Relaxed structures: Cu2CdGeS2Se2

Biaxial strain was applied to Cu2CdGeS2Se2 in the (001) plane. Positive strain is tensile. Indices refer to the conventional cell of the ordered crystal (Fmm2). On the tetragonal axes of the simpler crystal in which S and Se aren't told apart, (001) is of the type {001}. The atoms and the rest of the lattice relaxed, so that the only stress is the imposed one.

Cu2CdGeS2Se2 (Fmm2), relaxed in SCAN+rVV10 (VASP):
{"group": "Fmm2", "cell": {"a": 7.9, "b": 7.925, "c": 10.757}, "sites": [["Cd", "4a", 0, 0, 0.7709], ["Cu", "8b", 0.25, 0.25, 0.4998], ["Ge", "4a", 0, 0, 0.267], ["S", "8d", 0.2259, 0, 0.398], ["Se", "8c", 0, 0.2328, 0.1271]]}

Cu2CdGeS2Se2 (Fmm2), relaxed in CAM-B3LYP (our DFT code):
{"group": "Fmm2", "cell": {"a": 7.974, "b": 8.041, "c": 10.967}, "sites": [["Cd", "4a", 0, 0, 0.2306], ["Cu", "8b", 0.25, 0.25, 0.4991], ["Ge", "4a", 0, 0, 0.7335], ["S", "8d", 0.2236, 0, 0.608], ["Se", "8c", 0, 0.2304, 0.867]]}

Cu2CdGeS2Se2 (Fmm2), -1.2% biaxial strain in the (001) plane, relaxed in HSE06 (our DFT code):
{"group": "Fmm2", "cell": {"a": 7.863, "b": 7.926, "c": 11.039}, "sites": [["Cd", "4a", 0, 0, 0.7706], ["Cu", "8b", 0.25, 0.25, 0.0003], ["Ge", "4a", 0, 0, 0.2663], ["S", "8d", 0.2241, 0, 0.3939], ["Se", "8c", 0, 0.2315, 0.1313]]}

Cu2CdGeS2Se2 (Fmm2), -1.2% biaxial strain in the (001) plane, relaxed in PBEsol (our DFT code):
{"group": "Fmm2", "cell": {"a": 7.786, "b": 7.809, "c": 10.918}, "sites": [["Cd", "4a", 0, 0, 0.228], ["Cu", "8b", 0.25, 0.25, 0.0003], ["Ge", "4a", 0, 0, 0.7338], ["S", "8d", 0.2273, 0, 0.6017], ["Se", "8c", 0, 0.2351, 0.8732]]}

Cu2CdGeS2Se2 (Fmm2), -1.2% biaxial strain in the (001) plane, relaxed in r2SCAN (our DFT code):
{"group": "Fmm2", "cell": {"a": 7.851, "b": 7.878, "c": 10.962}, "sites": [["Cd", "4a", 0, 0, 0.2282], ["Cu", "8b", 0.25, 0.25, 0.0003], ["Ge", "4a", 0, 0, 0.7337], ["S", "8d", 0.2251, 0, 0.6034], ["Se", "8c", 0, 0.233, 0.8715]]}

Cu2CdGeS2Se2 (Fmm2), -1.2% biaxial strain in the (001) plane, relaxed in LDA (VASP):
{"group": "Fmm2", "cell": {"a": 7.72, "b": 7.746, "c": 10.861}, "sites": [["Cd", "4a", 0, 0, 0.2281], ["Cu", "8b", 0.25, 0.25, 0], ["Ge", "4a", 0, 0, 0.7341], ["S", "8d", 0.2285, 0, 0.6011], ["Se", "8c", 0, 0.2361, 0.874]]}

Cu2CdGeS2Se2 (Fmm2), -1.2% biaxial strain in the (001) plane, relaxed in SCAN+rVV10 (VASP):
{"group": "Fmm2", "cell": {"a": 7.806, "b": 7.83, "c": 10.922}, "sites": [["Cd", "4a", 0, 0, 0.2287], ["Cu", "8b", 0.25, 0.25, 0.0001], ["Ge", "4a", 0, 0, 0.7335], ["S", "8d", 0.226, 0, 0.6025], ["Se", "8c", 0, 0.2335, 0.8725]]}

Cu2CdGeS2Se2 (Fmm2), -1.2% biaxial strain in the (001) plane, relaxed in CAM-B3LYP (our DFT code):
{"group": "Fmm2", "cell": {"a": 7.878, "b": 7.945, "c": 11.127}, "sites": [["Cd", "4a", 0, 0, 0.7696], ["Cu", "8b", 0.25, 0.25, 0.0009], ["Ge", "4a", 0, 0, 0.2662], ["S", "8d", 0.224, 0, 0.3917], ["Se", "8c", 0, 0.231, 0.1333]]}

Cu2CdGeS2Se2 (Fmm2), -2.4% biaxial strain in the (001) plane, relaxed in HSE06 (our DFT code):
{"group": "Fmm2", "cell": {"a": 7.768, "b": 7.83, "c": 11.205}, "sites": [["Cd", "4a", 0, 0, 0.2293], ["Cu", "8b", 0.25, 0.25, 0.4996], ["Ge", "4a", 0, 0, 0.734], ["S", "8d", 0.2244, 0, 0.6066], ["Se", "8c", 0, 0.2321, 0.8684]]}

Cu2CdGeS2Se2 (Fmm2), -2.4% biaxial strain in the (001) plane, relaxed in PBEsol (our DFT code):
{"group": "Fmm2", "cell": {"a": 7.692, "b": 7.714, "c": 11.089}, "sites": [["Cd", "4a", 0, 0, 0.2279], ["Cu", "8b", 0.25, 0.25, 0.0001], ["Ge", "4a", 0, 0, 0.7341], ["S", "8d", 0.2275, 0, 0.6022], ["Se", "8c", 0, 0.2357, 0.8728]]}

Cu2CdGeS2Se2 (Fmm2), -2.4% biaxial strain in the (001) plane, relaxed in r2SCAN (our DFT code):
{"group": "Fmm2", "cell": {"a": 7.756, "b": 7.782, "c": 11.132}, "sites": [["Cd", "4a", 0, 0, 0.7719], ["Cu", "8b", 0.25, 0.25, 0.4999], ["Ge", "4a", 0, 0, 0.266], ["S", "8d", 0.2253, 0, 0.3961], ["Se", "8c", 0, 0.2336, 0.1289]]}

Cu2CdGeS2Se2 (Fmm2), -2.4% biaxial strain in the (001) plane, relaxed in LDA (VASP):
{"group": "Fmm2", "cell": {"a": 7.626, "b": 7.652, "c": 11.033}, "sites": [["Cd", "4a", 0, 0, 0.7719], ["Cu", "8b", 0.25, 0.25, 0.0002], ["Ge", "4a", 0, 0, 0.2657], ["S", "8d", 0.2287, 0, 0.3984], ["Se", "8c", 0, 0.2366, 0.1264]]}

Cu2CdGeS2Se2 (Fmm2), -2.4% biaxial strain in the (001) plane, relaxed in SCAN+rVV10 (VASP):
{"group": "Fmm2", "cell": {"a": 7.711, "b": 7.735, "c": 11.086}, "sites": [["Cd", "4a", 0, 0, 0.7719], ["Cu", "8b", 0.25, 0.25, 0.5], ["Ge", "4a", 0, 0, 0.2659], ["S", "8d", 0.2261, 0, 0.3971], ["Se", "8c", 0, 0.2343, 0.1278]]}

Cu2CdGeS2Se2 (Fmm2), -2.4% biaxial strain in the (001) plane, relaxed in CAM-B3LYP (our DFT code):
{"group": "Fmm2", "cell": {"a": 7.782, "b": 7.848, "c": 11.285}, "sites": [["Cd", "4a", 0, 0, 0.7698], ["Cu", "8b", 0.25, 0.25, 0.001], ["Ge", "4a", 0, 0, 0.266], ["S", "8d", 0.2244, 0, 0.3914], ["Se", "8c", 0, 0.2316, 0.1336]]}

Cu2CdGeS2Se2 (Fmm2), -3.6% biaxial strain in the (001) plane, relaxed in HSE06 (our DFT code):
{"group": "Fmm2", "cell": {"a": 7.672, "b": 7.734, "c": 11.37}, "sites": [["Cd", "4a", 0, 0, 0.2292], ["Cu", "8b", 0.25, 0.25, 0.4994], ["Ge", "4a", 0, 0, 0.7342], ["S", "8d", 0.2248, 0, 0.607], ["Se", "8c", 0, 0.2327, 0.868]]}

Cu2CdGeS2Se2 (Fmm2), -3.6% biaxial strain in the (001) plane, relaxed in PBEsol (our DFT code):
{"group": "Fmm2", "cell": {"a": 7.597, "b": 7.619, "c": 11.26}, "sites": [["Cd", "4a", 0, 0, 0.7722], ["Cu", "8b", 0.25, 0.25, 0.0001], ["Ge", "4a", 0, 0, 0.2656], ["S", "8d", 0.2278, 0, 0.3972], ["Se", "8c", 0, 0.2362, 0.1276]]}

Cu2CdGeS2Se2 (Fmm2), -3.6% biaxial strain in the (001) plane, relaxed in r2SCAN (our DFT code):
{"group": "Fmm2", "cell": {"a": 7.66, "b": 7.686, "c": 11.302}, "sites": [["Cd", "4a", 0, 0, 0.2281], ["Cu", "8b", 0.25, 0.25, 0.4999], ["Ge", "4a", 0, 0, 0.7343], ["S", "8d", 0.2257, 0, 0.6043], ["Se", "8c", 0, 0.2342, 0.8708]]}

Cu2CdGeS2Se2 (Fmm2), -3.6% biaxial strain in the (001) plane, relaxed in LDA (VASP):
{"group": "Fmm2", "cell": {"a": 7.533, "b": 7.557, "c": 11.205}, "sites": [["Cd", "4a", 0, 0, 0.7719], ["Cu", "8b", 0.25, 0.25, 0.0004], ["Ge", "4a", 0, 0, 0.2654], ["S", "8d", 0.2288, 0, 0.3979], ["Se", "8c", 0, 0.2371, 0.1268]]}

Cu2CdGeS2Se2 (Fmm2), -3.6% biaxial strain in the (001) plane, relaxed in SCAN+rVV10 (VASP):
{"group": "Fmm2", "cell": {"a": 7.616, "b": 7.64, "c": 11.271}, "sites": [["Cd", "4a", 0, 0, 0.2288], ["Cu", "8b", 0.25, 0.25, 0.4993], ["Ge", "4a", 0, 0, 0.7341], ["S", "8d", 0.2267, 0, 0.6035], ["Se", "8c", 0, 0.2345, 0.8719]]}

Cu2CdGeS2Se2 (Fmm2), -3.6% biaxial strain in the (001) plane, relaxed in CAM-B3LYP (our DFT code):
{"group": "Fmm2", "cell": {"a": 7.686, "b": 7.752, "c": 11.442}, "sites": [["Cd", "4a", 0, 0, 0.2301], ["Cu", "8b", 0.25, 0.25, 0.4989], ["Ge", "4a", 0, 0, 0.7342], ["S", "8d", 0.2247, 0, 0.609], ["Se", "8c", 0, 0.2321, 0.8662]]}

Cu2CdGeS2Se2 (Fmm2), -3.6% biaxial strain in the (001) plane, other dimensions held, relaxed in HSE06 (our DFT code):
{"group": "Fmm2", "cell": {"a": 7.672, "b": 7.734, "c": 10.873}, "sites": [["Cd", "4a", 0, 0, 0.2278], ["Cu", "8b", 0.25, 0.25, 0.4999], ["Ge", "4a", 0, 0, 0.7346], ["S", "8d", 0.2246, 0, 0.6051], ["Se", "8c", 0, 0.2334, 0.87]]}

Cu2CdGeS2Se2 (Fmm2), -3.6% biaxial strain in the (001) plane, other dimensions held, relaxed in PBEsol (our DFT code):
{"group": "Fmm2", "cell": {"a": 7.597, "b": 7.619, "c": 10.746}, "sites": [["Cd", "4a", 0, 0, 0.7739], ["Cu", "8b", 0.25, 0.25, 0.4996], ["Ge", "4a", 0, 0, 0.2651], ["S", "8d", 0.2269, 0, 0.3985], ["Se", "8c", 0, 0.2368, 0.1263]]}

Cu2CdGeS2Se2 (Fmm2), -3.6% biaxial strain in the (001) plane, other dimensions held, relaxed in r2SCAN (our DFT code):
{"group": "Fmm2", "cell": {"a": 7.66, "b": 7.686, "c": 10.792}, "sites": [["Cd", "4a", 0, 0, 0.2265], ["Cu", "8b", 0.25, 0.25, 0.0004], ["Ge", "4a", 0, 0, 0.7347], ["S", "8d", 0.2251, 0, 0.6029], ["Se", "8c", 0, 0.2347, 0.8723]]}

Cu2CdGeS2Se2 (Fmm2), -3.6% biaxial strain in the (001) plane, other dimensions held, relaxed in LDA (VASP):
{"group": "Fmm2", "cell": {"a": 7.533, "b": 7.557, "c": 10.688}, "sites": [["Cd", "4a", 0, 0, 0.7736], ["Cu", "8b", 0.25, 0.25, 0.4999], ["Ge", "4a", 0, 0, 0.2649], ["S", "8d", 0.228, 0, 0.3991], ["Se", "8c", 0, 0.2377, 0.1256]]}

Cu2CdGeS2Se2 (Fmm2), -3.6% biaxial strain in the (001) plane, other dimensions held, relaxed in SCAN+rVV10 (VASP):
{"group": "Fmm2", "cell": {"a": 7.616, "b": 7.64, "c": 10.76}, "sites": [["Cd", "4a", 0, 0, 0.2271], ["Cu", "8b", 0.25, 0.25, 0.0004], ["Ge", "4a", 0, 0, 0.7342], ["S", "8d", 0.226, 0, 0.602], ["Se", "8c", 0, 0.2349, 0.8731]]}

Cu2CdGeS2Se2 (Fmm2), -3.6% biaxial strain in the (001) plane, other dimensions held, relaxed in CAM-B3LYP (our DFT code):
{"group": "Fmm2", "cell": {"a": 7.686, "b": 7.752, "c": 10.97}, "sites": [["Cd", "4a", 0, 0, 0.229], ["Cu", "8b", 0.25, 0.25, 0.4992], ["Ge", "4a", 0, 0, 0.7345], ["S", "8d", 0.2246, 0, 0.607], ["Se", "8c", 0, 0.2326, 0.8681]]}
